Relaxed structures: Zr5Al3

A uniaxial stress strained Zr5Al3 along [001]. Positive strain is tensile. The atoms and the rest of the lattice relaxed, so that the only stress is the imposed one.

Zr5Al3 (I4/mcm), relaxed in r2SCAN (VASP):
{"group": "I4/mcm", "cell": {"a": 11.061, "c": 5.389}, "sites": [["Al", "4a", 0, 0, 0.25], ["Al", "8h", 0.1629, 0.3371, 0.5], ["Zr", "4b", 0, 0.5, 0.25], ["Zr", "16k", 0.0791, 0.2184, 0]]}

Zr5Al3 (I4/mcm), relaxed in PBEsol (VASP):
{"group": "I4/mcm", "cell": {"a": 10.972, "c": 5.33}, "sites": [["Al", "4a", 0, 0, 0.25], ["Al", "8h", 0.1634, 0.3366, 0.5], ["Zr", "4b", 0, 0.5, 0.25], ["Zr", "16k", 0.0786, 0.2199, 0]]}

Zr5Al3 (I4/mcm), -0.75% uniaxial strain along [001], relaxed in r2SCAN (VASP):
{"group": "I4/mcm", "cell": {"a": 11.08, "c": 5.349}, "sites": [["Al", "4a", 0, 0, 0.25], ["Al", "8h", 0.163, 0.337, 0.5], ["Zr", "4b", 0, 0.5, 0.25], ["Zr", "16k", 0.0791, 0.2184, 0]]}

Zr5Al3 (I4/mcm), -0.75% uniaxial strain along [001], relaxed in PBEsol (VASP):
{"group": "I4/mcm", "cell": {"a": 10.991, "c": 5.29}, "sites": [["Al", "4a", 0, 0, 0.25], ["Al", "8h", 0.1635, 0.3365, 0.5], ["Zr", "4b", 0, 0.5, 0.25], ["Zr", "16k", 0.0785, 0.2198, 0]]}

Zr5Al3 (I4/mcm), -1.5% uniaxial strain along [001], relaxed in r2SCAN (VASP):
{"group": "I4/mcm", "cell": {"a": 11.099, "c": 5.309}, "sites": [["Al", "4a", 0, 0, 0.25], ["Al", "8h", 0.163, 0.337, 0.5], ["Zr", "4b", 0, 0.5, 0.25], ["Zr", "16k", 0.0791, 0.2184, 0]]}

Zr5Al3 (I4/mcm), -1.5% uniaxial strain along [001], relaxed in PBEsol (VASP):
{"group": "I4/mcm", "cell": {"a": 11.01, "c": 5.25}, "sites": [["Al", "4a", 0, 0, 0.25], ["Al", "8h", 0.1636, 0.3364, 0.5], ["Zr", "4b", 0, 0.5, 0.25], ["Zr", "16k", 0.0784, 0.2198, 0]]}

Zr5Al3 (I4/mcm), -2.25% uniaxial strain along [001], relaxed in r2SCAN (VASP):
{"group": "I4/mcm", "cell": {"a": 11.119, "c": 5.268}, "sites": [["Al", "4a", 0, 0, 0.25], ["Al", "8h", 0.1631, 0.3369, 0.5], ["Zr", "4b", 0, 0.5, 0.25], ["Zr", "16k", 0.0791, 0.2183, 0]]}

Zr5Al3 (I4/mcm), -2.25% uniaxial strain along [001], relaxed in PBEsol (VASP):
{"group": "I4/mcm", "cell": {"a": 11.03, "c": 5.21}, "sites": [["Al", "4a", 0, 0, 0.25], ["Al", "8h", 0.1637, 0.3363, 0.5], ["Zr", "4b", 0, 0.5, 0.25], ["Zr", "16k", 0.0783, 0.2198, 0]]}

Zr5Al3 (I4/mcm), -2.25% uniaxial strain along [001], other dimensions held, relaxed in r2SCAN (VASP):
{"group": "I4/mcm", "cell": {"a": 11.061, "c": 5.268}, "sites": [["Al", "4a", 0, 0, 0.25], ["Al", "8h", 0.1631, 0.3369, 0.5], ["Zr", "4b", 0, 0.5, 0.25], ["Zr", "16k", 0.0791, 0.2186, 0]]}

Zr5Al3 (I4/mcm), -2.25% uniaxial strain along [001], other dimensions held, relaxed in PBEsol (VASP):
{"group": "I4/mcm", "cell": {"a": 10.972, "c": 5.21}, "sites": [["Al", "4a", 0, 0, 0.25], ["Al", "8h", 0.1637, 0.3363, 0.5], ["Zr", "4b", 0, 0.5, 0.25], ["Zr", "16k", 0.0784, 0.22, 0]]}
